SnCoGe (Pbca)

The starting structure is that of PtSiSb (Pbca), with Pt replaced by Co, Si replaced by Ge, and Sb replaced by Sn.

VASP relaxed the atoms and the lattice in PBE, with PBE PAW potentials (Co, Ge_d, Sn_d), a 520 eV cutoff, Gaussian smearing of 0.1 eV and 4×4×2 k-points along the computed cell's own vectors. The spins are collinear and spin–orbit coupling is left out, so no moment has an orbital part. An atom's moment is the part within a sphere round it, so the atoms' moments needn't add up to the cell's.

Computing times, on virtual CPUs of a shared Intel Xeon server
Method | k-points | Work | Runs | Total CPU time
PBE (VASP) | 4×4×2 | 1 cell of 24 atoms, relaxed | 5 | 6.2 h
A total includes any relaxation, mostly from another method's geometry, and further runs for band edges, spin states, other properties or references, whose cells and meshes can differ.

The PBE formation energy is against the pure elements, each relaxed by the same method, and has no fitted corrections. In a test on known compounds, such values lay typically 0.05 eV per atom from measured enthalpies, and over 0.18 in one case of ten. It doesn't show whether the crystal is stable against other compounds.

The crystal is orthorhombic (Pbca). Its 24-atom cell in fractional coordinates:
a, b, c = 6.239, 6.279, 11.557 Å; α, β, γ = 90°, 90°, 90°
Co 0.5061 0.111 0.8936
Co 0.0061 0.389 0.1064
Co 0.4939 0.611 0.6064
Co 0.9939 0.889 0.3936
Co 0.4939 0.889 0.1064
Co 0.9939 0.611 0.8936
Co 0.5061 0.389 0.3936
Co 0.0061 0.111 0.6064
Ge 0.7784 0.3253 0.9545
Ge 0.2784 0.1747 0.0455
Ge 0.2216 0.8253 0.5455
Ge 0.7216 0.6747 0.4545
Ge 0.2216 0.6747 0.0455
Ge 0.7216 0.8253 0.9545
Ge 0.7784 0.1747 0.4545
Ge 0.2784 0.3253 0.5455
Sn 0.165 0.9408 0.7961
Sn 0.665 0.5592 0.2039
Sn 0.835 0.4408 0.7039
Sn 0.335 0.0592 0.2961
Sn 0.835 0.0592 0.2039
Sn 0.335 0.4408 0.7961
Sn 0.165 0.5592 0.2961
Sn 0.665 0.9408 0.7039

Spin moments in μB, in the same order of atoms:
PBE: 0.00 0.00 0.00 0.00 0.00 0.00 0.00 0.00 0.00 0.00 0.00 0.00 0.00 0.00 0.00 0.00 0.00 0.00 0.00 0.00 0.00 0.00 0.00 0.00

Property | Method and value
Net spin moment of the 24-atom cell | PBE gives 0.00 μB
Formation energy | PBE gives −0.052 eV/atom
Volume | PBE gives 18.86 Å³ per atom

In PBE the state given has no atom with a moment of 0.1 μB or more, and no gap or one of under 0.1 eV. Its spins started with sizes of 2.5 μB on Co. The crystal was first relaxed from a start with parallel spins, and two other patterns of signs were then tried at that geometry. Both ended with much the same moments as the first. An order that wasn't tried may lie lower. The relaxation kept the symmetry of the atoms and their starting spins. Any distortions of under 0.02 Å were then averaged out.